Relaxed structures: Ge4Se3Te

In Ge4Se3Te, every Ge atom was replaced by Sn or Pb. Each began in the structure of Ge4Se3Te, and the atoms and the lattice relaxed within its symmetry.

Sn4Se3Te (Pm), relaxed in r2SCAN+rVV10 (VASP):
{"group": "Pm", "cell": {"a": 4.662, "b": 4.193, "c": 11.646, "beta": 90.11}, "sites": [["Se", "1a", 0.9981, 0, 0.357], ["Se", "1b", 0.0184, 0.5, 0.6424], ["Se", "1b", 0.4922, 0.5, 0.1526], ["Sn", "1a", 0.6366, 0, 0.6053], ["Sn", "1a", 0.8796, 0, 0.1238], ["Sn", "1b", 0.0737, 0.5, 0.878], ["Sn", "1b", 0.3862, 0.5, 0.384], ["Te", "1a", 0.5152, 0, 0.8569]]}

Pb4Se3Te (P4mm), relaxed in r2SCAN+rVV10 (VASP):
{"group": "P4mm", "cell": {"a": 4.405, "c": 12.493}, "sites": [["Pb", "1a", 0, 0, 0.1313], ["Pb", "1a", 0, 0, 0.6286], ["Pb", "1b", 0.5, 0.5, 0.3829], ["Pb", "1b", 0.5, 0.5, 0.8674], ["Se", "1a", 0, 0, 0.3751], ["Se", "1a", 0, 0, 0.87], ["Se", "1b", 0.5, 0.5, 0.6228], ["Te", "1b", 0.5, 0.5, 0.1219]]}

Sn4Se3Te (Pm), held on the lattice of Ge4Se3Te, relaxed in r2SCAN+rVV10 (VASP):
{"group": "Pm", "cell": {"a": 4.585, "b": 3.896, "c": 11.17, "beta": 90.29}, "sites": [["Se", "1a", 0.9866, 0, 0.359], ["Se", "1b", 0.0328, 0.5, 0.6412], ["Se", "1b", 0.4803, 0.5, 0.1485], ["Sn", "1a", 0.6307, 0, 0.5996], ["Sn", "1a", 0.8905, 0, 0.1173], ["Sn", "1b", 0.0614, 0.5, 0.8869], ["Sn", "1b", 0.3964, 0.5, 0.3885], ["Te", "1a", 0.5213, 0, 0.859]]}
